Relaxed structures: HfTiN

A uniaxial stress strained HfTiN along [010]. Positive strain is tensile. Indices refer to the conventional cell of the ordered crystal (Pmn21). On the tetragonal axes of the simpler crystal in which Ti and Hf aren't told apart, [010] is of the type <100>. The atoms and the rest of the lattice relaxed, so that the only stress is the imposed one.

HfTiN (Pmn21), relaxed in r2SCAN (VASP):
{"group": "Pmn2_1", "cell": {"a": 3.139, "b": 5.187, "c": 5.092}, "sites": [["Hf", "2a", 0, 0.4405, 0.2811], ["N", "2a", 0, 0.7685, 0.0036], ["Ti", "2a", 0, 0.0609, 0.7153]]}

HfTiN (Pmn21), -1.6% uniaxial strain along [010], relaxed in r2SCAN (VASP):
{"group": "Pmn2_1", "cell": {"a": 3.145, "b": 5.103, "c": 5.158}, "sites": [["Hf", "2a", 0, 0.453, 0.2941], ["N", "2a", 0, 0.7683, 0.0031], ["Ti", "2a", 0, 0.0471, 0.7028]]}

HfTiN (Pmn21), -1.6% uniaxial strain along [010], relaxed in PBE (VASP):
{"group": "Pmn2_1", "cell": {"a": 3.157, "b": 5.119, "c": 5.184}, "sites": [["Hf", "2a", 0, 0.4531, 0.2942], ["N", "2a", 0, 0.7692, 0.0033], ["Ti", "2a", 0, 0.0464, 0.7025]]}

HfTiN (Pmn21), -0.8% uniaxial strain along [010], relaxed in r2SCAN (VASP):
{"group": "Pmn2_1", "cell": {"a": 3.143, "b": 5.145, "c": 5.12}, "sites": [["Hf", "2a", 0, 0.4451, 0.2859], ["N", "2a", 0, 0.7684, 0.0034], ["Ti", "2a", 0, 0.0558, 0.7107]]}

HfTiN (Pmn21), -0.8% uniaxial strain along [010], relaxed in PBE (VASP):
{"group": "Pmn2_1", "cell": {"a": 3.154, "b": 5.16, "c": 5.149}, "sites": [["Hf", "2a", 0, 0.4455, 0.2865], ["N", "2a", 0, 0.7692, 0.0036], ["Ti", "2a", 0, 0.0545, 0.7099]]}

HfTiN (Pmn21), +0.8% uniaxial strain along [010], relaxed in r2SCAN (VASP):
{"group": "Pmn2_1", "cell": {"a": 3.134, "b": 5.228, "c": 5.065}, "sites": [["Hf", "2a", 0, 0.4362, 0.2767], ["N", "2a", 0, 0.7686, 0.0039], ["Ti", "2a", 0, 0.0656, 0.7194]]}

HfTiN (Pmn21), +0.8% uniaxial strain along [010], relaxed in PBE (VASP):
{"group": "Pmn2_1", "cell": {"a": 3.146, "b": 5.243, "c": 5.095}, "sites": [["Hf", "2a", 0, 0.4368, 0.2777], ["N", "2a", 0, 0.7692, 0.0042], ["Ti", "2a", 0, 0.0639, 0.7182]]}

HfTiN (Pmn21), +1.6% uniaxial strain along [010], relaxed in r2SCAN (VASP):
{"group": "Pmn2_1", "cell": {"a": 3.13, "b": 5.269, "c": 5.041}, "sites": [["Hf", "2a", 0, 0.433, 0.2735], ["N", "2a", 0, 0.7686, 0.0041], ["Ti", "2a", 0, 0.0691, 0.7224]]}

HfTiN (Pmn21), +1.6% uniaxial strain along [010], relaxed in PBE (VASP):
{"group": "Pmn2_1", "cell": {"a": 3.141, "b": 5.285, "c": 5.071}, "sites": [["Hf", "2a", 0, 0.4335, 0.2744], ["N", "2a", 0, 0.7692, 0.0044], ["Ti", "2a", 0, 0.0675, 0.7212]]}

HfTiN (Pmn21), +1.6% uniaxial strain along [010], other dimensions held, relaxed in r2SCAN (VASP):
{"group": "Pmn2_1", "cell": {"a": 3.139, "b": 5.269, "c": 5.093}, "sites": [["Hf", "2a", 0, 0.4358, 0.277], ["N", "2a", 0, 0.7683, 0.0039], ["Ti", "2a", 0, 0.0664, 0.7192]]}

HfTiN (Pmn21), +1.6% uniaxial strain along [010], other dimensions held, relaxed in PBE (VASP):
{"group": "Pmn2_1", "cell": {"a": 3.15, "b": 5.285, "c": 5.118}, "sites": [["Hf", "2a", 0, 0.4364, 0.2778], ["N", "2a", 0, 0.7689, 0.0042], ["Ti", "2a", 0, 0.0649, 0.7181]]}
